RbSr2BiO5 (Immm)

The starting structure is a calculated one from the Alexandria database (agm005177834).

How was it computed?
Structure relaxed by HSE06 in our DFT code. Also run on that structure: the hybrid HISS+SOC (our DFT code). Relaxed separately: r2SCAN (our DFT code).

Computing times, on virtual CPUs of a shared AMD EPYC server
Method | k-points | One run
HSE06 (our DFT code) | 6×6×6 | 45 s on 4 CPUs
HSE06 (VASP) | 4×4×4 | not given
r2SCAN (our DFT code) | 6×6×6 | 55 s on 1 CPU
MS-PBEl (VASP) | 6×6×6 | not given
r2SCAN+D3(BJ) (our DFT code) | 6×6×6 | 31 s on 1 CPU
HISS+SOC (our DFT code) | 4×4×4 | 4.3 min on 4 CPUs
One run is the wall time to compute the 9-atom cell from scratch, at fixed geometry with those k-points, plus any analysis of its bands, orbitals and charges, which differs between methods. Semilocal runs correct the energies, forces and stresses of HSE06 (VASP) for a coarse k-mesh, and a single run's time leaves them out.

HISS is a doubly range-separated hybrid on PBE, with exact exchange only at middle range.

Where are the atoms?
The crystal is orthorhombic (Immm). Its primitive cell in JSON:
{"lattice_angstrom": [[-4.2248, 0.0, 0.0], [0.0, 6.3203, 0.0], [2.1124, -3.1601, -5.7721]], "species": ["O", "O", "O", "O", "O", "Rb", "Sr", "Sr", "Bi"], "fractional": [[0.0, 0.5, 0.0], [0.6352, 0.8539, 0.2703], [0.3648, 0.1461, 0.7297], [0.6352, 0.4164, 0.2703], [0.3648, 0.5836, 0.7297], [0.0, 0.0, 0.0], [0.2224, 0.7224, 0.4449], [0.7776, 0.2776, 0.5551], [0.5, 0.5, 0.0]]}

What does the calculation predict?
Band gap (eV): HSE06 gives 2.94, r2SCAN gives 1.81, HISS+SOC gives 3.74
Formation energy (eV/atom): HSE06 gives −1.906, r2SCAN gives −2.114
Volume per atom (Å³): HSE06 gives 17.12, r2SCAN gives 17.24
Harmonic-mean electron mass (m_e): r2SCAN gives 0.574

In HSE06 the gap is indirect; the conduction edge is mainly O p and Bi s. Local-orbital PBEsol in the program SIESTA disagrees on the band gap, giving 0.84 eV.

What is known of its stability?
At 0 K, PBEsol in our DFT code finds no imaginary vibration at the zone centre, though the machine-learned potential MACE-MPA-0 finds it unstable, with imaginary vibration in a supercell of 36 atoms (down to 66i cm⁻¹).